Relaxed structures: Ca4Bi6O13

In Ca4Bi6O13, every Ca atom was replaced by Mg or Cd. Each began in the structure of Ca4Bi6O13, and the atoms and the lattice relaxed within its symmetry.

Mg4Bi6O13 (Amm2), relaxed in PBEsol:
{"group": "Amm2", "cell": {"a": 7.177, "b": 15.906, "c": 6.145}, "sites": [["Bi", "4c", 0.2679, 0, 0.1357], ["Bi", "4d", 0, 0.1124, 0.6414], ["Bi", "4e", 0.5, 0.1183, 0.6424], ["Mg", "8f", 0.2459, 0.2008, 0.1348], ["O", "2a", 0, 0, 0.0213], ["O", "4d", 0, 0.242, 0.6182], ["O", "4e", 0.5, 0.2469, 0.6178], ["O", "8f", 0.2355, 0.1091, 0.361], ["O", "8f", 0.2621, 0.1252, 0.8744]]}

Cd4Bi6O13 (Amm2), relaxed in PBEsol:
{"group": "Amm2", "cell": {"a": 7.255, "b": 17.018, "c": 5.815}, "sites": [["Bi", "4c", 0.2735, 0, 0.1341], ["Bi", "4d", 0, 0.1087, 0.6608], ["Bi", "4e", 0.5, 0.1134, 0.6606], ["Cd", "8f", 0.2439, 0.2157, 0.2137], ["O", "2a", 0, 0, 0.039], ["O", "4d", 0, 0.2175, 0.494], ["O", "4e", 0.5, 0.2245, 0.5221], ["O", "8f", 0.2399, 0.1504, 0.8664], ["O", "8f", 0.2688, 0.0911, 0.3778]]}

Cd4Bi6O13 (Amm2), held on the lattice of Ca4Bi6O13, relaxed in r2SCAN:
{"group": "Amm2", "cell": {"a": 7.23, "b": 17.475, "c": 5.935}, "sites": [["Bi", "4c", 0.2725, 0, 0.7179], ["Bi", "4d", 0, 0.1125, 0.2343], ["Bi", "4e", 0.5, 0.1167, 0.2297], ["Cd", "8f", 0.2441, 0.2146, 0.7807], ["O", "2a", 0, 0, 0.6242], ["O", "4d", 0, 0.2154, 0.0587], ["O", "4e", 0.5, 0.2231, 0.0864], ["O", "8f", 0.2393, 0.156, 0.4286], ["O", "8f", 0.27, 0.0909, 0.9467]]}

Cd4Bi6O13 (Amm2), held on the lattice of Ca4Bi6O13, relaxed in PBEsol:
{"group": "Amm2", "cell": {"a": 7.177, "b": 17.323, "c": 5.916}, "sites": [["Bi", "4c", 0.2711, 0, 0.1434], ["Bi", "4d", 0, 0.1115, 0.6629], ["Bi", "4e", 0.5, 0.1144, 0.6615], ["Cd", "8f", 0.2458, 0.2154, 0.214], ["O", "2a", 0, 0, 0.0271], ["O", "4d", 0, 0.2189, 0.5011], ["O", "4e", 0.5, 0.2221, 0.5138], ["O", "8f", 0.2459, 0.1533, 0.8645], ["O", "8f", 0.26, 0.0913, 0.3767]]}
